Relaxed structures: NiCuAl

In NiCuAl, one Al atom in 9 was replaced by Ga or In. All runs used one cell of 27 atoms, in which the atoms and the lattice relaxed.

NiCuAl (I4mm), relaxed in PBEsol (VASP):
{"group": "I4mm", "cell": {"a": 2.904, "c": 8.333}, "sites": [["Al", "2a", 0, 0, 0.661], ["Cu", "2a", 0, 0, 0.3344], ["Ni", "2a", 0, 0, 0.0046]]}

Ga substituting for Al in NiCuAl (I4mm), 1 in 9, relaxed in PBEsol (VASP):
{"group": "I4mm", "cell": {"a": 8.717, "c": 8.34}, "sites": [["Al", "8c", 0.1673, 0.1673, 0.1631], ["Al", "8d", 0, 0.3341, 0.6598], ["Cu", "2a", 0, 0, 0.3341], ["Cu", "8c", 0.1647, 0.1647, 0.834], ["Cu", "8d", 0, 0.3351, 0.3348], ["Ga", "2a", 0, 0, 0.6568], ["Ni", "2a", 0, 0, 0.0097], ["Ni", "8c", 0.1681, 0.1681, 0.5029], ["Ni", "8d", 0, 0.3317, 0.0053]]}

In substituting for Al in NiCuAl (I4mm), 1 in 9, relaxed in PBEsol (VASP):
{"group": "I4mm", "cell": {"a": 8.834, "c": 8.288}, "sites": [["Al", "8c", 0.1651, 0.1651, 0.1636], ["Al", "8d", 0, 0.3364, 0.6584], ["Cu", "2a", 0, 0, 0.3363], ["Cu", "8c", 0.1705, 0.1705, 0.8354], ["Cu", "8d", 0, 0.3353, 0.3354], ["In", "2a", 0, 0, 0.6628], ["Ni", "2a", 0, 0, 0.0069], ["Ni", "8c", 0.1737, 0.1737, 0.5011], ["Ni", "8d", 0, 0.3299, 0.0046]]}
